Cu2AuGa (Fm-3m)

This crystal was derived from Fe2CoGa (Fm-3m) by replacing Fe by Cu, then replacing Co by Au.

How was it computed?
We optimised the atoms and lattice with plane-wave PBEsol in VASP, keeping the symmetry. For comparison we relaxed it with the machine-learned potential PET-OMat-S.

Computing times, on virtual CPUs of a shared server
Method | k-points | One run
PBEsol (VASP) | 11×11×11 | 37 s on 1 CPU
SCAN (VASP) | 11×11×11 | 7.2 min on 1 CPU
PET-OMat-S | n/a | under 1 s on 1 CPU
One run is the wall time to compute the 4-atom cell from scratch, at fixed geometry with those k-points, plus any analysis of its bands, orbitals and charges, which differs between methods.

A machine-learned potential finds that this structure, once disturbed, distorts and gains at least 26 meV per atom. The density of states is a broadened average over interpolated bands, and can be 20% or more from the value at the Fermi level itself. The Fermi velocity is from interpolated bands, which at times puts it 10 to 20% too low.

Where are the atoms?
The crystal is cubic, Fm-3m (No. 225), with a = 6.030 Å. Its sites are Cu 8c (1/4, 1/4, 1/4); Au 4a (0, 0, 0); Ga 4b (0, 0, 1/2).

What does the calculation predict?
Formation energy (eV/atom): PBEsol gives −0.095, PET-OMat-S gives −0.082
Volume per atom (Å³): PBEsol gives 13.70, PET-OMat-S gives 14.35
Density of states at E_F (states/eV per atom): PBEsol gives 0.27
Mean Fermi velocity (10⁵ m/s): PBEsol gives 11.8

It has no band gap in PBEsol.

What is known of its stability?
At 0 K, PET-OMat-S finds almost no stiffness against one strain.